Relaxed structures: HfVO4

Films of HfVO4 with (001) faces were cut to different thicknesses. Each has the bulk's composition, and bare surfaces. Indices refer to the conventional cell of the ordered crystal (P21). On the tetragonal axes of the simpler crystal in which V and Hf aren't told apart, (001) is of the type {101}. The in-plane lattice was held at the bulk's, and all atoms relaxed.

The (001) surface of HfVO4 (P21/c), 5.1 Å film, spin-polarized, relaxed in PBEsol:
12
Lattice="5.5272 0 0 0 4.702 0 0 0 17.2764" pbc="T T F"
O 5.083 0.829 6.61
O 2.219 1.285 6.662
V 1.002 0.35 7.463
Hf 3.858 2.164 7.484
O 2.688 3.799 8.006
O 0.013 3.328 8.067
O 1.111 0.977 9.21
O 3.963 1.448 9.27
V 0.122 2.701 9.814
Hf 2.793 4.515 9.793
O 4.432 3.636 10.614
O 1.568 3.18 10.667

The (001) surface of HfVO4 (P21/c), 10.2 Å film, spin-polarized, relaxed in PBEsol:
24
Lattice="5.5272 0 0 0 4.702 0 0 0 22.3651" pbc="T T F"
O 5.167 0.838 6.67
O 2.258 1.249 6.653
Hf 3.881 2.269 7.428
V 1.065 0.293 7.493
O 2.613 3.793 7.967
O 5.495 3.346 8.131
O 1.139 0.978 9.112
O 3.929 1.508 9.196
V 0.014 2.435 9.926
Hf 2.863 4.548 9.883
O 1.622 3.18 10.662
O 4.515 3.775 10.762
O 5.462 1.424 11.603
O 2.827 0.829 11.703
V 4.435 0.084 12.439
Hf 1.587 2.197 12.482
O 0.52 3.859 13.169
O 3.31 3.329 13.253
O 4.482 0.995 14.234
O 1.836 1.442 14.398
V 3.384 2.644 14.872
Hf 0.569 4.62 14.937
O 4.809 3.189 15.695
O 2.191 3.6 15.713

The (001) surface of HfVO4 (P21/c), 15.3 Å film, spin-polarized, relaxed in PBEsol:
36
Lattice="5.5272 0 0 0 4.702 0 0 0 27.4538" pbc="T T F"
O 2.258 1.244 6.64
O 5.175 0.833 6.658
Hf 3.891 2.282 7.415
V 1.072 0.288 7.48
O 2.605 3.789 7.947
O 5.483 3.343 8.123
O 1.12 0.983 9.076
O 3.93 1.505 9.176
Hf 2.874 4.568 9.88
V 0.006 2.405 9.959
O 1.594 3.189 10.58
O 4.484 3.747 10.753
O 5.472 1.398 11.58
O 2.825 0.819 11.69
V 4.45 0.078 12.47
Hf 1.686 2.324 12.47
O 0.458 3.84 13.128
O 3.293 3.334 13.274
O 4.481 0.983 14.18
O 1.789 1.489 14.326
V 3.324 2.429 14.983
Hf 0.561 4.675 14.983
O 4.95 3.17 15.764
O 2.302 3.749 15.874
O 3.29 1.396 16.701
O 0.653 0.838 16.873
V 2.242 0.054 17.495
Hf 4.901 2.217 17.574
O 3.844 3.856 18.278
O 1.127 3.334 18.378
O 2.292 0.992 19.331
O 5.17 1.438 19.507
V 1.175 2.639 19.973
Hf 3.884 4.633 20.039
O 2.599 3.184 20.796
O 5.516 3.595 20.814
